Relaxed structures: BiSbTe3

Sheets with different numbers of (001) layers were taken from layered BiSbTe3, stacked as in the bulk. Indices refer to the conventional cell of the ordered crystal (P2/m). On the hexagonal axes of the simpler crystal in which Sb and Bi aren't told apart, (001) is of the type {0001}. Each sheet stands free in vacuum, and its atoms and in-plane lattice relaxed.

BiSbTe3 (P2/m), relaxed in PBE+D3(BJ) (VASP):
{"group": "P2/m", "cell": {"a": 7.502, "b": 4.32, "c": 10.457, "beta": 103.44}, "sites": [["Bi", "2n", 0.1032, 0.5, 0.8007], ["Sb", "2m", 0.3981, 0, 0.193], ["Te", "1a", 0, 0, 0], ["Te", "1e", 0.5, 0.5, 0], ["Te", "2m", 0.2245, 0, 0.6307], ["Te", "2n", 0.2934, 0.5, 0.3611]]}
